Trigonal In2Ga2S2TeSe from first principles

In2Ga2S2TeSe was built from InGaSSe (P-6m2; itself made from InSe by substitution) by replacing 50% of the Se by Te in an ordered pattern, then rearranging the Te and Se atoms into a pattern of space group P3.

VASP relaxed the cell in PBE+D3(BJ), with PBE PAW potentials (S, Ga_d, Se, In_d, Te), a 450 eV cutoff, Gaussian smearing of 0.02 eV. That geometry also served for the hybrid HSE06 (VASP).

Computing times, on virtual CPUs of a shared server
Method | k-points | One run
PBE+D3(BJ) (VASP) | 4×4×1 | 5.8 min on 2 CPUs
LAK (VASP) | 4×4×1 | 10 min on 4 CPUs
HSE06 (VASP) | 2×2×1 | 14 min on 4 CPUs
One run is the wall time to compute the 24-atom cell from scratch, at fixed geometry with those k-points, plus any analysis of its bands, orbitals and charges, which differs between methods.

Spin-orbit coupling is left out of the properties listed below, though the crystal holds Te. The formation energy's elemental references include the S8 molecule.

Method | Band gap (eV) | Formation energy (eV/atom) | Volume per atom (Å³)
PBE+D3(BJ) | 0.02 | −0.452 | 26.71
HSE06 | 0.74 | n/a | n/a

The PBE+D3(BJ) gap is so narrow that the bands may be crossed or inverted. The machine-learned potential PET-MAD-S 1.6+D3(BJ) disagrees on the formation energy, giving −0.605 eV/atom.

At 0 K, the machine-learned potential PET-MAD-S 1.6+D3(BJ) finds no imaginary vibration at the zone centre.

The crystal is trigonal, P3 (No. 143), with a = 6.716 Å, c = 16.415 Å. Its sites are S 3d (0.3340, 0.0003, 0.1292), 3d (0.3332, 0.0006, 0.8641); Ga 1b (1/3, 2/3, 0.0715), 1a (0, 0, 0.0714), 1c (2/3, 1/3, 0.0715), 1b (1/3, 2/3, 0.9217), 1a (0, 0, 0.9216), 1c (2/3, 1/3, 0.9217); Te 1b (1/3, 2/3, 0.3204), 1a (0, 0, 0.3163), 1b (1/3, 2/3, 0.6816); Se 1c (2/3, 1/3, 0.3299), 1a (0, 0, 0.6707), 1c (2/3, 1/3, 0.6720); In 3d (0.3391, 0.3289, 0.4170), 3d (0.3345, 0.3245, 0.5857).